Relaxed structures: CuAlO2

Biaxial strain was applied to CuAlO2 in the (0001) plane. Positive strain is tensile. The atoms and the rest of the lattice relaxed, so that the only stress is the imposed one.

CuAlO2 (R-3m), relaxed in PBEsol+D3 (SIESTA):
{"group": "R-3m", "cell": {"a": 2.827, "c": 16.922}, "sites": [["Al", "3b", 0, 0, 0.5], ["Cu", "3a", 0, 0, 0], ["O", "6c", 0, 0, 0.1095]]}

CuAlO2 (R-3m), -0.5% biaxial strain in the (0001) plane, relaxed in PBEsol (Quantum ESPRESSO) (doubtful):
{"group": "R-3m", "cell": {"a": 2.836, "c": 16.954}, "sites": [["Al", "3b", 0, 0, 0.5], ["Cu", "3a", 0, 0, 0], ["O", "6c", 0, 0, 0.1094]]}

CuAlO2 (R-3m), -0.5% biaxial strain in the (0001) plane, relaxed in PBEsol+D3 (SIESTA):
{"group": "R-3m", "cell": {"a": 2.813, "c": 16.948}, "sites": [["Al", "3b", 0, 0, 0.5], ["Cu", "3a", 0, 0, 0], ["O", "6c", 0, 0, 0.1093]]}

CuAlO2 (R-3m), +0.5% biaxial strain in the (0001) plane, relaxed in PBEsol (Quantum ESPRESSO) (doubtful):
{"group": "R-3m", "cell": {"a": 2.865, "c": 16.9}, "sites": [["Al", "3b", 0, 0, 0.5], ["Cu", "3a", 0, 0, 0], ["O", "6c", 0, 0, 0.1097]]}

CuAlO2 (R-3m), +0.5% biaxial strain in the (0001) plane, relaxed in PBEsol+D3 (SIESTA):
{"group": "R-3m", "cell": {"a": 2.842, "c": 16.895}, "sites": [["Al", "3b", 0, 0, 0.5], ["Cu", "3a", 0, 0, 0], ["O", "6c", 0, 0, 0.1096]]}

CuAlO2 (R-3m), +1% biaxial strain in the (0001) plane, relaxed in PBEsol (Quantum ESPRESSO) (doubtful):
{"group": "R-3m", "cell": {"a": 2.879, "c": 16.872}, "sites": [["Al", "3b", 0, 0, 0.5], ["Cu", "3a", 0, 0, 0], ["O", "6c", 0, 0, 0.1098]]}

CuAlO2 (R-3m), +1% biaxial strain in the (0001) plane, relaxed in PBE (VASP):
{"group": "R-3m", "cell": {"a": 2.911, "c": 17.065}, "sites": [["Al", "3b", 0, 0, 0.5], ["Cu", "3a", 0, 0, 0], ["O", "6c", 0, 0, 0.1103]]}

CuAlO2 (R-3m), +1% biaxial strain in the (0001) plane, relaxed in PBEsol+D3 (SIESTA):
{"group": "R-3m", "cell": {"a": 2.856, "c": 16.869}, "sites": [["Al", "3b", 0, 0, 0.5], ["Cu", "3a", 0, 0, 0], ["O", "6c", 0, 0, 0.1098]]}

CuAlO2 (R-3m), +1% biaxial strain in the (0001) plane, other dimensions held, relaxed in PBEsol (Quantum ESPRESSO) (doubtful):
{"group": "R-3m", "cell": {"a": 2.879, "c": 16.929}, "sites": [["Al", "3b", 0, 0, 0.5], ["Cu", "3a", 0, 0, 0], ["O", "6c", 0, 0, 0.1098]]}

CuAlO2 (R-3m), +1% biaxial strain in the (0001) plane, other dimensions held, relaxed in PBEsol+D3 (SIESTA):
{"group": "R-3m", "cell": {"a": 2.856, "c": 16.921}, "sites": [["Al", "3b", 0, 0, 0.5], ["Cu", "3a", 0, 0, 0], ["O", "6c", 0, 0, 0.1097]]}
